Relaxed structures: C8H6Cl2N2

In C8H6Cl2N2, every Cl atom was replaced by Br or I. Each began in the structure of C8H6Cl2N2, and the atoms and the lattice relaxed within its symmetry.

C8H6Cl2N2 (Pca21), relaxed in r2SCAN+D3(BJ) (our DFT code) (doubtful):
{"group": "Pca2_1", "cell": {"a": 13.712, "b": 5.608, "c": 10.336}, "sites": [["C", "4a", 0.0939, 0.9392, 0.3295], ["C", "4a", 0.1021, 0.9248, 0.1941], ["C", "4a", 0.1355, 0.7604, 0.7597], ["C", "4a", 0.1426, 0.1135, 0.3997], ["C", "4a", 0.1589, 0.085, 0.125], ["C", "4a", 0.1988, 0.2728, 0.3295], ["C", "4a", 0.2039, 0.5569, 0.7567], ["C", "4a", 0.2076, 0.2618, 0.1938], ["Cl", "4a", 0.0209, 0.7397, 0.4125], ["Cl", "4a", 0.0396, 0.7055, 0.1107], ["H", "4a", 0.0709, 0.7162, 0.8164], ["H", "4a", 0.1129, 0.8032, 0.6617], ["H", "4a", 0.1352, 0.1256, 0.5034], ["H", "4a", 0.1637, 0.0714, 0.021], ["H", "4a", 0.1693, 0.9172, 0.8033], ["H", "4a", 0.2388, 0.5175, 0.9604], ["N", "4a", 0.2319, 0.4424, 0.651], ["N", "4a", 0.2439, 0.4618, 0.8664]]}

C8H6Cl2N2 (Pca21), relaxed in rVV10 (our DFT code):
{"group": "Pca2_1", "cell": {"a": 13.688, "b": 5.61, "c": 10.323}, "sites": [["C", "4a", 0.0927, 0.936, 0.3298], ["C", "4a", 0.1009, 0.9219, 0.1934], ["C", "4a", 0.1348, 0.7633, 0.7596], ["C", "4a", 0.1416, 0.1113, 0.4005], ["C", "4a", 0.1578, 0.0835, 0.1238], ["C", "4a", 0.1981, 0.2723, 0.3298], ["C", "4a", 0.2042, 0.5592, 0.7568], ["C", "4a", 0.2067, 0.2617, 0.1931], ["Cl", "4a", 0.019, 0.7341, 0.4136], ["Cl", "4a", 0.0376, 0.7005, 0.1092], ["H", "4a", 0.0695, 0.718, 0.8165], ["H", "4a", 0.112, 0.806, 0.6607], ["H", "4a", 0.1342, 0.1236, 0.505], ["H", "4a", 0.1626, 0.0703, 0.019], ["H", "4a", 0.1682, 0.922, 0.8036], ["H", "4a", 0.2399, 0.5178, 0.9628], ["N", "4a", 0.2325, 0.4441, 0.65], ["N", "4a", 0.2445, 0.4629, 0.8674]]}

C8H6Cl2N2 (Pca21), relaxed in HSE06+D3 (VASP):
{"group": "Pca2_1", "cell": {"a": 14.037, "b": 5.667, "c": 10.375}, "sites": [["C", "4a", 0.0932, 0.9448, 0.3292], ["C", "4a", 0.1017, 0.9293, 0.1945], ["C", "4a", 0.1386, 0.7487, 0.7598], ["C", "4a", 0.1409, 0.1167, 0.3986], ["C", "4a", 0.1579, 0.086, 0.1261], ["C", "4a", 0.1969, 0.2723, 0.3291], ["C", "4a", 0.2058, 0.2602, 0.1943], ["C", "4a", 0.2066, 0.5493, 0.757], ["Cl", "4a", 0.0221, 0.7495, 0.4109], ["Cl", "4a", 0.0412, 0.7134, 0.1126], ["H", "4a", 0.0763, 0.7049, 0.8182], ["H", "4a", 0.1149, 0.7873, 0.6623], ["H", "4a", 0.1333, 0.1297, 0.5019], ["H", "4a", 0.1634, 0.0714, 0.0225], ["H", "4a", 0.1713, 0.9066, 0.8007], ["H", "4a", 0.2409, 0.512, 0.9592], ["N", "4a", 0.234, 0.4367, 0.6521], ["N", "4a", 0.2466, 0.4577, 0.8658]]}

C8H6Br2N2 (Pca21), relaxed in rVV10 (our DFT code):
{"group": "Pca2_1", "cell": {"a": 13.842, "b": 5.805, "c": 10.502}, "sites": [["Br", "4a", 0.0165, 0.7445, 0.4203], ["Br", "4a", 0.0411, 0.7006, 0.1033], ["C", "4a", 0.0994, 0.9514, 0.3289], ["C", "4a", 0.1096, 0.9341, 0.1957], ["C", "4a", 0.1372, 0.7621, 0.7592], ["C", "4a", 0.1464, 0.123, 0.3985], ["C", "4a", 0.1665, 0.089, 0.1273], ["C", "4a", 0.2029, 0.2776, 0.3292], ["C", "4a", 0.203, 0.5594, 0.7567], ["C", "4a", 0.2133, 0.2643, 0.1951], ["H", "4a", 0.0675, 0.7157, 0.8026], ["H", "4a", 0.1237, 0.8208, 0.6618], ["H", "4a", 0.1374, 0.1388, 0.5009], ["H", "4a", 0.168, 0.9044, 0.8149], ["H", "4a", 0.173, 0.0745, 0.0244], ["H", "4a", 0.2391, 0.5229, 0.9585], ["N", "4a", 0.2282, 0.4433, 0.6522], ["N", "4a", 0.2429, 0.4664, 0.8656]]}

C8H6Br2N2 (Pca21), relaxed in HSE06+D3 (VASP):
{"group": "Pca2_1", "cell": {"a": 14.316, "b": 5.944, "c": 10.464}, "sites": [["Br", "4a", 0.0226, 0.7459, 0.4192], ["Br", "4a", 0.0427, 0.7102, 0.1045], ["C", "4a", 0.0992, 0.9479, 0.3288], ["C", "4a", 0.1076, 0.9336, 0.1955], ["C", "4a", 0.1451, 0.1131, 0.398], ["C", "4a", 0.1496, 0.7368, 0.7593], ["C", "4a", 0.1618, 0.085, 0.1276], ["C", "4a", 0.1989, 0.2641, 0.329], ["C", "4a", 0.2076, 0.2533, 0.1954], ["C", "4a", 0.2115, 0.5376, 0.757], ["H", "4a", 0.0826, 0.6961, 0.8036], ["H", "4a", 0.1367, 0.7928, 0.662], ["H", "4a", 0.1374, 0.1261, 0.5004], ["H", "4a", 0.1669, 0.0731, 0.0248], ["H", "4a", 0.181, 0.8742, 0.8135], ["H", "4a", 0.2432, 0.4987, 0.9577], ["N", "4a", 0.2364, 0.4272, 0.6531], ["N", "4a", 0.2487, 0.4461, 0.8652]]}

C8H6I2N2 (Pca21), relaxed in rVV10 (our DFT code):
{"group": "Pca2_1", "cell": {"a": 13.924, "b": 6.203, "c": 10.875}, "sites": [["C", "4a", 0.1072, 0.9649, 0.3277], ["C", "4a", 0.1207, 0.9436, 0.1996], ["C", "4a", 0.1429, 0.7443, 0.7584], ["C", "4a", 0.151, 0.131, 0.3943], ["C", "4a", 0.1776, 0.0893, 0.134], ["C", "4a", 0.203, 0.5459, 0.7565], ["C", "4a", 0.2072, 0.276, 0.3276], ["C", "4a", 0.2209, 0.2588, 0.1987], ["H", "4a", 0.0698, 0.7076, 0.7912], ["H", "4a", 0.1373, 0.8099, 0.6652], ["H", "4a", 0.1394, 0.1509, 0.4925], ["H", "4a", 0.1733, 0.8675, 0.8197], ["H", "4a", 0.187, 0.073, 0.0351], ["H", "4a", 0.2402, 0.5171, 0.9503], ["I", "4a", 0.0132, 0.7579, 0.4267], ["I", "4a", 0.0481, 0.6994, 0.0989], ["N", "4a", 0.2233, 0.4297, 0.6567], ["N", "4a", 0.2433, 0.4596, 0.8619]]}
